Relaxed structures: Mn2V2O7

Biaxial strain was applied to Mn2V2O7 in the (100) plane. Positive strain is tensile. Indices refer to the conventional cell of the ordered crystal (C2/m). The atoms and the rest of the lattice relaxed, so that the only stress is the imposed one.

Mn2V2O7 (C2/m), spin-polarized, relaxed in PBE+U (SIESTA):
{"group": "C2/m", "cell": {"a": 6.701, "b": 8.91, "c": 5.044, "beta": 102.93}, "sites": [["Mn", "4g", 0, 0.1891, 0], ["O", "2d", 0, 0.5, 0.5], ["O", "4i", 0.0872, 0, 0.2807], ["O", "8j", 0.2325, 0.3381, 0.2102], ["V", "4i", 0.2386, 0.5, 0.4011]]}

Mn2V2O7 (C2/m), +1% biaxial strain in the (100) plane, spin-polarized, relaxed in r2SCAN (VASP) (doubtful):
{"group": "C2/m", "cell": {"a": 6.328, "b": 8.808, "c": 5.06, "beta": 102.21}, "sites": [["Mn", "4g", 0, 0.186, 0], ["O", "2d", 0, 0.5, 0.5], ["O", "4i", 0.0779, 0, 0.2817], ["O", "8j", 0.2274, 0.3362, 0.2026], ["V", "4i", 0.2468, 0.5, 0.3932]]}

Mn2V2O7 (C2/m), +1% biaxial strain in the (100) plane, spin-polarized, relaxed in PBE (VASP):
{"group": "C2/m", "cell": {"a": 6.347, "b": 8.849, "c": 5.112, "beta": 102.4}, "sites": [["Mn", "4g", 0, 0.185, 0], ["O", "2d", 0, 0.5, 0.5], ["O", "4i", 0.0767, 0, 0.2807], ["O", "8j", 0.2244, 0.3358, 0.1995], ["V", "4i", 0.2462, 0.5, 0.3914]]}

Mn2V2O7 (C2/m), +1% biaxial strain in the (100) plane, spin-polarized, relaxed in PBE+U (SIESTA):
{"group": "C2/m", "cell": {"a": 6.592, "b": 8.999, "c": 5.093, "beta": 102.82}, "sites": [["Mn", "4g", 0, 0.1875, 0], ["O", "2d", 0, 0.5, 0.5], ["O", "4i", 0.0836, 0, 0.2829], ["O", "8j", 0.2305, 0.339, 0.2084], ["V", "4i", 0.2414, 0.5, 0.3976]]}

Mn2V2O7 (C2/m), +2% biaxial strain in the (100) plane, spin-polarized, relaxed in r2SCAN (VASP) (doubtful):
{"group": "C2/m", "cell": {"a": 6.272, "b": 8.895, "c": 5.11, "beta": 102.49}, "sites": [["Mn", "4g", 0, 0.1844, 0], ["O", "2d", 0, 0.5, 0.5], ["O", "4i", 0.077, 0, 0.2841], ["O", "8j", 0.2254, 0.3375, 0.2005], ["V", "4i", 0.247, 0.5, 0.3897]]}

Mn2V2O7 (C2/m), +2% biaxial strain in the (100) plane, spin-polarized, relaxed in PBE (VASP):
{"group": "C2/m", "cell": {"a": 6.291, "b": 8.937, "c": 5.162, "beta": 102.54}, "sites": [["Mn", "4g", 0, 0.184, 0], ["O", "2d", 0, 0.5, 0.5], ["O", "4i", 0.0762, 0, 0.2832], ["O", "8j", 0.2232, 0.337, 0.1978], ["V", "4i", 0.2468, 0.5, 0.3882]]}

Mn2V2O7 (C2/m), +2% biaxial strain in the (100) plane, spin-polarized, relaxed in PBE+U (SIESTA):
{"group": "C2/m", "cell": {"a": 6.498, "b": 9.088, "c": 5.143, "beta": 102.77}, "sites": [["Mn", "4g", 0, 0.1861, 0], ["O", "2d", 0, 0.5, 0.5], ["O", "4i", 0.0806, 0, 0.2852], ["O", "8j", 0.2284, 0.34, 0.2064], ["V", "4i", 0.2437, 0.5, 0.394]]}

Mn2V2O7 (C2/m), +3% biaxial strain in the (100) plane, spin-polarized, relaxed in r2SCAN (VASP) (doubtful):
{"group": "C2/m", "cell": {"a": 6.22, "b": 8.982, "c": 5.16, "beta": 102.66}, "sites": [["Mn", "4g", 0, 0.1833, 0], ["O", "2d", 0, 0.5, 0.5], ["O", "4i", 0.0764, 0, 0.2867], ["O", "8j", 0.2238, 0.3388, 0.1986], ["V", "4i", 0.2474, 0.5, 0.3865]]}

Mn2V2O7 (C2/m), +3% biaxial strain in the (100) plane, spin-polarized, relaxed in PBE (VASP):
{"group": "C2/m", "cell": {"a": 6.233, "b": 9.025, "c": 5.213, "beta": 102.6}, "sites": [["Mn", "4g", 0, 0.1833, 0], ["O", "2d", 0, 0.5, 0.5], ["O", "4i", 0.0758, 0, 0.2858], ["O", "8j", 0.2222, 0.3381, 0.1962], ["V", "4i", 0.2475, 0.5, 0.3851]]}

Mn2V2O7 (C2/m), +3% biaxial strain in the (100) plane, spin-polarized, relaxed in PBE+U (SIESTA):
{"group": "C2/m", "cell": {"a": 6.418, "b": 9.177, "c": 5.194, "beta": 102.8}, "sites": [["Mn", "4g", 0, 0.1846, 0], ["O", "2d", 0, 0.5, 0.5], ["O", "4i", 0.0784, 0, 0.2875], ["O", "8j", 0.2262, 0.3411, 0.2043], ["V", "4i", 0.2453, 0.5, 0.3904]]}

Mn2V2O7 (C2/m), +3% biaxial strain in the (100) plane, other dimensions held, spin-polarized, relaxed in r2SCAN (VASP) (doubtful):
{"group": "C2/m", "cell": {"a": 6.399, "b": 8.982, "c": 5.16, "beta": 102.3}, "sites": [["Mn", "4g", 0, 0.1847, 0], ["O", "2d", 0, 0.5, 0.5], ["O", "4i", 0.0808, 0, 0.2875], ["O", "8j", 0.2265, 0.3401, 0.202], ["V", "4i", 0.2446, 0.5, 0.3922]]}

Mn2V2O7 (C2/m), +3% biaxial strain in the (100) plane, other dimensions held, spin-polarized, relaxed in PBE (VASP):
{"group": "C2/m", "cell": {"a": 6.424, "b": 9.025, "c": 5.213, "beta": 102.63}, "sites": [["Mn", "4g", 0, 0.1843, 0], ["O", "2d", 0, 0.5, 0.5], ["O", "4i", 0.0798, 0, 0.2864], ["O", "8j", 0.2238, 0.3396, 0.1998], ["V", "4i", 0.2438, 0.5, 0.3908]]}

Mn2V2O7 (C2/m), +3% biaxial strain in the (100) plane, other dimensions held, spin-polarized, relaxed in PBE+U (SIESTA):
{"group": "C2/m", "cell": {"a": 6.713, "b": 9.177, "c": 5.195, "beta": 103.28}, "sites": [["Mn", "4g", 0, 0.1854, 0], ["O", "2d", 0, 0.5, 0.5], ["O", "4i", 0.0892, 0, 0.2874], ["O", "8j", 0.2289, 0.3428, 0.208], ["V", "4i", 0.2369, 0.5, 0.3973]]}
